Relaxed structures: TaRu2Al

In TaRu2Al, every Al atom was replaced by Ti, Cu or In. Each began in the structure of TaRu2Al, and the atoms and the lattice relaxed within its symmetry.

TaRu2Al (Fm-3m), relaxed in BEEF-vdW (VASP):
{"group": "Fm-3m", "cell": {"a": 6.194}, "sites": [["Al", "4b", 0, 0, 0.5], ["Ru", "8c", 0.25, 0.25, 0.25], ["Ta", "4a", 0, 0, 0]]}

TaRu2Ti (Fm-3m), relaxed in BEEF-vdW (VASP):
{"group": "Fm-3m", "cell": {"a": 6.27}, "sites": [["Ru", "8c", 0.25, 0.25, 0.25], ["Ta", "4a", 0, 0, 0], ["Ti", "4b", 0, 0, 0.5]]}

TaRu2Cu (Fm-3m), unstable to distortion according to a learned potential, relaxed in PBEsol (our DFT code):
{"group": "Fm-3m", "cell": {"a": 6.067}, "sites": [["Cu", "4b", 0, 0, 0.5], ["Ru", "8c", 0.25, 0.25, 0.25], ["Ta", "4a", 0, 0, 0]]}

TaRu2Cu (Fm-3m), unstable to distortion according to a learned potential, relaxed in LDA (VASP):
{"group": "Fm-3m", "cell": {"a": 6.031}, "sites": [["Cu", "4b", 0, 0, 0.5], ["Ru", "8c", 0.25, 0.25, 0.25], ["Ta", "4a", 0, 0, 0]]}

TaRu2Cu (Fm-3m), unstable to distortion according to a learned potential, relaxed in BEEF-vdW (VASP):
{"group": "Fm-3m", "cell": {"a": 6.162}, "sites": [["Cu", "4b", 0, 0, 0.5], ["Ru", "8c", 0.25, 0.25, 0.25], ["Ta", "4a", 0, 0, 0]]}

TaRu2Cu (Fm-3m), held on the lattice of TaRu2Al, relaxed in r2SCAN (our DFT code):
{"group": "Fm-3m", "cell": {"a": 6.146}, "sites": [["Cu", "4b", 0, 0, 0.5], ["Ru", "8c", 0.25, 0.25, 0.25], ["Ta", "4a", 0, 0, 0]]}

TaRu2Cu (Fm-3m), held on the lattice of TaRu2Al, relaxed in PBEsol (our DFT code):
{"group": "Fm-3m", "cell": {"a": 6.124}, "sites": [["Cu", "4b", 0, 0, 0.5], ["Ru", "8c", 0.25, 0.25, 0.25], ["Ta", "4a", 0, 0, 0]]}

TaRu2Cu (Fm-3m), held on the lattice of TaRu2Al, relaxed in LDA (VASP):
{"group": "Fm-3m", "cell": {"a": 6.093}, "sites": [["Cu", "4b", 0, 0, 0.5], ["Ru", "8c", 0.25, 0.25, 0.25], ["Ta", "4a", 0, 0, 0]]}

TaRu2Cu (Fm-3m), held on the lattice of TaRu2Al, relaxed in BEEF-vdW (VASP):
{"group": "Fm-3m", "cell": {"a": 6.194}, "sites": [["Cu", "4b", 0, 0, 0.5], ["Ru", "8c", 0.25, 0.25, 0.25], ["Ta", "4a", 0, 0, 0]]}
